Relaxed structures: Ga2S2Te

In Ga2S2Te, one Ga atom in 16 was replaced by Mo or W. All runs used one cell of 40 atoms, in which the atoms and the lattice relaxed.

Mo substituting for Ga in Ga2S2Te (I41md), 1 in 16, spin-polarized, relaxed in HSE06 (doubtful: the run may have ended in a false, metastable or unconverged electronic or spin state):
40
Lattice="7.1681 7.2027 0.0396 7.1681 -7.2027 -0.0396 -7.1681 -0.0565 -10.3225" pbc="T T T"
Ga -0.053 -5.667 -10.349
Ga 0 -1.656 -10.329
Ga 0.053 1.536 -10.309
Ga 0 5.546 -10.29
Te 3.584 -3.72 -9.395
Te 3.584 3.633 -9.331
S -0.058 -5.388 -8.062
S 0.032 -1.974 -8.051
S 0.058 1.815 -8.022
S -0.032 5.229 -8.012
Ga 1.581 -3.726 -7.798
Ga -1.6 -3.639 -7.756
Ga -1.581 3.477 -7.758
Ga 1.6 3.564 -7.717
Te -3.584 -0.024 -6.796
Te 3.584 0.052 -6.709
S 1.86 -3.684 -5.496
S 5.308 -3.684 -5.496
S 1.874 3.607 -5.427
S 5.294 3.607 -5.427
Ga 3.584 -5.275 -5.181
Mo 3.584 -2.122 -5.193
Ga 3.584 2.029 -5.089
Ga 3.584 5.191 -5.143
Te 0.002 -0.002 -4.183
Te 7.166 -0.002 -4.183
S 3.584 -5.518 -2.902
S 3.584 -1.619 -2.949
S 3.584 5.478 -2.857
S 3.584 1.743 -2.811
Ga 9.161 -0.024 -2.584
Ga 12.343 -0.024 -2.584
Ga 1.976 0.035 -2.549
Ga 5.192 0.035 -2.549
Te 7.116 -3.596 -1.616
Te 7.22 3.606 -1.576
S 1.677 0.024 -0.263
S 5.492 0.024 -0.263
S 8.894 -0.029 -0.298
S 12.61 -0.029 -0.298

Mo substituting for Ga in Ga2S2Te (I41md), 1 in 16, spin-polarized, relaxed in PBEsol (doubtful: the run may have ended in a false, metastable or unconverged electronic or spin state):
40
Lattice="7.0719 7.0935 0.0464 7.0719 -7.0935 -0.0464 -7.0719 -0.0663 -10.1601" pbc="T T T"
Ga -0.068 -5.592 -10.188
Ga 0 -1.65 -10.169
Ga 0.068 1.502 -10.142
Ga 0 5.444 -10.122
Te 3.536 -3.713 -9.332
Te 3.536 3.606 -9.242
S -0.084 -5.365 -7.903
S 0.049 -1.926 -7.898
S 0.084 1.729 -7.857
S -0.049 5.168 -7.851
Ga 1.567 -3.707 -7.689
Ga -1.582 -3.584 -7.639
Ga -1.567 3.386 -7.642
Ga 1.582 3.509 -7.593
Te -3.536 -0.001 -6.763
Te 3.536 0.032 -6.638
S 1.803 -3.604 -5.378
S 5.269 -3.604 -5.378
S 1.811 3.561 -5.308
S 5.261 3.561 -5.308
Ga 3.536 -5.195 -5.086
Mo 3.536 -2.107 -5.127
Ga 3.536 5.13 -5.07
Ga 3.536 2.004 -4.993
Te -0.003 -0.003 -4.183
Te 7.075 -0.003 -4.183
S 3.536 -1.631 -2.923
S 3.536 -5.397 -2.814
S 3.536 5.354 -2.786
S 3.536 1.746 -2.724
Ga 1.936 0.029 -2.502
Ga 5.136 0.029 -2.502
Ga 9.034 -0.028 -2.543
Ga 12.182 -0.028 -2.543
Te 7.002 -3.544 -1.657
Te 7.142 3.55 -1.611
S 8.819 -0.042 -0.262
S 12.397 -0.042 -0.262
S 1.685 0.028 -0.214
S 5.387 0.028 -0.214

Mo substituting for Ga in Ga2S2Te (I41md), 1 in 16, spin-polarized, relaxed in r2SCAN (doubtful: the run may have ended in a false, metastable or unconverged electronic or spin state):
40
Lattice="7.1465 7.1769 0.0417 7.1465 -7.1769 -0.0417 -7.1465 -0.0596 -10.2751" pbc="T T T"
Ga -0.056 -5.649 -10.302
Ga -0.001 -1.651 -10.28
Ga 0.056 1.528 -10.26
Ga 0.001 5.526 -10.239
Te 3.573 -3.696 -9.377
Te 3.573 3.618 -9.302
S -0.063 -5.384 -8.018
S 0.035 -1.958 -8.006
S 0.063 1.793 -7.976
S -0.035 5.219 -7.965
Ga 1.577 -3.719 -7.766
Ga -1.593 -3.626 -7.721
Ga -1.577 3.458 -7.725
Ga 1.593 3.551 -7.679
Te -3.573 -0.026 -6.786
Te 3.573 0.045 -6.699
S 1.846 -3.668 -5.463
S 5.301 -3.668 -5.463
S 1.857 3.592 -5.393
S 5.289 3.592 -5.393
Ga 3.573 -5.26 -5.158
Mo 3.573 -2.119 -5.169
Ga 3.573 2.02 -5.067
Ga 3.573 5.171 -5.119
Te 0.001 -0.006 -4.18
Te 7.146 -0.006 -4.18
S 3.573 -5.49 -2.882
S 3.573 -1.631 -2.935
S 3.573 1.742 -2.793
S 3.573 5.445 -2.836
Ga 9.133 -0.027 -2.57
Ga 12.306 -0.027 -2.57
Ga 1.969 0.03 -2.533
Ga 5.177 0.03 -2.533
Te 7.092 -3.58 -1.626
Te 7.202 3.596 -1.585
S 8.88 -0.03 -0.288
S 12.56 -0.03 -0.288
S 1.682 0.028 -0.248
S 5.465 0.028 -0.248

W substituting for Ga in Ga2S2Te (I41md), 1 in 16, spin-polarized, relaxed in PBEsol:
40
Lattice="7.0344 7.1929 0.0146 7.0344 -7.1929 -0.0146 -7.0344 -0.0217 -10.0918" pbc="T T T"
Ga -0.047 -5.596 -10.079
Ga -0.015 -1.589 -10.078
Ga 0.047 1.597 -10.065
Ga 0.015 5.604 -10.063
Te 3.517 -3.615 -9.315
Te 3.517 3.563 -9.204
S -0.003 -5.322 -7.803
S 0.006 -1.868 -7.803
S 0.003 1.871 -7.789
S -0.006 5.325 -7.788
Ga -1.57 -3.587 -7.554
Ga 1.579 -3.591 -7.642
Ga -1.579 3.602 -7.627
Ga 1.57 3.606 -7.539
Te -3.517 -0.267 -6.773
Te 3.517 -0.001 -6.669
S 1.913 -3.561 -5.346
S 5.122 -3.561 -5.346
S 1.78 3.543 -5.253
S 5.254 3.543 -5.253
Ga 3.517 -5.355 -5.233
W 3.517 -1.99 -4.972
Ga 3.517 1.998 -5.031
Ga 3.517 5.105 -5.009
Te 0.009 -0.063 -4.178
Te 7.026 -0.063 -4.178
S 3.517 -5.527 -2.874
S 3.517 -1.657 -2.725
S 3.517 1.749 -2.748
S 3.517 5.415 -2.735
Ga 9 -0.028 -2.541
Ga 12.103 -0.028 -2.541
Ga 1.91 0.075 -2.484
Ga 5.124 0.075 -2.484
Te 6.962 -3.57 -1.601
Te 7.106 3.623 -1.586
S 8.748 -0.006 -0.252
S 12.355 -0.006 -0.252
S 1.696 0.056 -0.207
S 5.338 0.056 -0.207

W substituting for Ga in Ga2S2Te (I41md), 1 in 16, spin-polarized, relaxed in r2SCAN:
40
Lattice="7.1214 7.2588 0.0303 7.1214 -7.2588 -0.0303 -7.1214 -0.0436 -10.2294" pbc="T T T"
Ga -0.051 -5.683 -10.237
Ga -0.005 -1.632 -10.227
Ga 0.051 1.576 -10.207
Ga 0.005 5.627 -10.197
Te 3.561 -3.702 -9.375
Te 3.561 3.623 -9.268
S -0.025 -5.384 -7.958
S 0.024 -1.949 -7.951
S 0.025 1.875 -7.928
S -0.024 5.31 -7.921
Ga 1.587 -3.683 -7.744
Ga -1.582 -3.644 -7.669
Ga -1.587 3.575 -7.713
Ga 1.582 3.615 -7.639
Te -3.561 -0.186 -6.808
Te 3.561 0.023 -6.663
S 1.928 -3.703 -5.453
S 5.194 -3.703 -5.453
S 1.834 3.61 -5.353
S 5.288 3.61 -5.353
Ga 3.561 -5.411 -5.249
W 3.561 -2.078 -5.084
Ga 3.561 2.047 -5.077
Ga 3.561 5.18 -5.087
Te 0.013 -0.035 -4.171
Te 7.108 -0.035 -4.171
S 3.561 -5.594 -2.925
S 3.561 -1.629 -2.816
S 3.561 1.767 -2.791
S 3.561 5.503 -2.809
Ga 9.109 -0.029 -2.57
Ga 12.256 -0.029 -2.57
Ga 1.959 0.078 -2.518
Ga 5.163 0.078 -2.518
Te 7.063 -3.61 -1.594
Te 7.18 3.649 -1.564
S 8.839 -0.012 -0.282
S 12.526 -0.012 -0.282
S 1.681 0.045 -0.24
S 5.44 0.045 -0.24
